Relaxed structures: HfMoN2

One point defect at a time was put into HfMoN2: N vacancy; Mo vacancy. The perfect cell has 36 atoms. Its lattice was held, and the atoms relaxed.

HfMoN2 (P-6m2), relaxed in PBE:
{"group": "P-6m2", "cell": {"a": 3.005, "c": 5.582}, "sites": [["Hf", "1e", "2/3", "1/3", 0], ["Mo", "1d", "1/3", "2/3", 0.5], ["N", "2g", 0, 0, 0.2645]]}

A neutral N vacancy in HfMoN2 (P-6m2), 36-atom cell, relaxed in PBE:
{"group": "R3m", "cell": {"a": 9.014, "c": 16.747}, "sites": [["Hf", "9b", 0.2213, 0.1107, 0.0047], ["Hf", "9b", 0.2215, 0.4431, 0.3322], ["Hf", "9b", 0.2222, 0.4443, 0.9983], ["Mo", "9b", 0.1009, 0.5505, 0.8321], ["Mo", "9b", 0.1096, 0.2192, 0.8344], ["Mo", "9b", 0.1109, 0.5554, 0.1663], ["N", "3a", 0, 0, 0.2362], ["N", "3a", 0, 0, 0.4193], ["N", "3a", 0, 0, 0.5793], ["N", "3a", 0, 0, 0.7555], ["N", "3a", 0, 0, 0.9127], ["N", "18c", 0.0035, 0.3339, 0.4215], ["N", "18c", 0.0068, 0.3392, 0.5792]]}

A neutral Mo vacancy in HfMoN2 (P-6m2), 36-atom cell, relaxed in PBE:
{"group": "R3m", "cell": {"a": 9.014, "c": 16.747}, "sites": [["Hf", "9b", 0.1094, 0.2188, 0.105], ["Hf", "9b", 0.1097, 0.2193, 0.7844], ["Hf", "9b", 0.111, 0.2219, 0.4437], ["Mo", "3a", 0, 0, 0.2763], ["Mo", "3a", 0, 0, 0.6118], ["Mo", "18c", 0.0012, 0.3316, 0.6111], ["N", "9b", 0.2131, 0.4261, 0.6927], ["N", "9b", 0.2145, 0.4289, 0.5317], ["N", "9b", 0.2203, 0.1101, 0.6912], ["N", "9b", 0.221, 0.1105, 0.1981], ["N", "9b", 0.2212, 0.1106, 0.532], ["N", "9b", 0.2218, 0.4436, 0.0214]]}
